BeCd2ZnSe4 (R3m)

BeCd2ZnSe4 was derived from BeCd2ZnS4 (R3m; itself made from CdS by substitution) by replacing S by Se.

Our DFT code relaxed the cell in r2SCAN, with our DFT code's soft PAW datasets, plane waves to 500 eV, Gaussian smearing of 0.02 eV. That geometry also served for the hybrid HSE06 (our DFT code).

Computing times, on virtual CPUs of a shared AMD EPYC server
Method | k-points | One run
r2SCAN (our DFT code) | 8×8×8 | 2.2 min on 1 CPU
LAK (VASP) | 8×8×8 | not given
HSE06 (our DFT code) | 5×5×5 | 74 s on 4 CPUs
HISS (our DFT code) | 5×5×5 | 65 s on 4 CPUs
One run is the wall time to compute the 8-atom cell from scratch, at fixed geometry with those k-points, plus any analysis of its bands, orbitals and charges, which differs between methods.

For the thermal conductivity, force constants were fitted to randomly displaced supercells, with k-meshes of their own, for the phonons' Boltzmann equation with three-phonon, four-phonon and isotope scattering. The crystal is perfect, ordered and at its 0 K volume, and conduction and scattering by electrons are left out. With r2SCAN or PBEsol, half of about 90 measured crystals came within a fifth and nine in ten within a factor of 2, not counting the softest and most anharmonic, for which no value is given. Heat that tunnels between modes is added, by Wigner's formula. A random alloy can conduct several times less than an ordered one, and tens of times less if its masses differ widely. A learned potential lacks long-range dipole forces, and is typically 10 to 25% from DFT.

Property | r2SCAN | HSE06
Band gap (eV) | 1.46 | 1.92
Formation energy (eV/atom) | −0.743 | n/a
Volume per atom (Å³) | 24.27 | n/a
Mean lattice thermal conductivity at 300 K (W/(m K)) | 3.08 | n/a

In r2SCAN the gap is direct; the valence edge is mainly Se p; the conduction edge is mainly Cd s and Se s. LDA in the program VASP disagrees on the band gap, giving 0.75 eV. SOGGA in the program VASP disagrees on the formation energy, giving −0.519 eV/atom.

At 0 K, r2SCAN finds no imaginary vibration at the zone centre.

The crystal is trigonal (R3m). Its primitive cell in extended XYZ format, in Å:
8
Lattice="-4.0631 0 0 2.0316 -3.5188 0 2.0316 1.1729 13.5777" pbc="T T T"
Be 2.032 -1.173 6.875
Se 0 -2.346 10.773
Se 0 0 7.513
Se -2.032 -1.173 4.676
Se 0 -2.346 0.952
Zn 0 0 9.957
Cd 0 -2.346 13.396
Cd 0 -2.346 3.563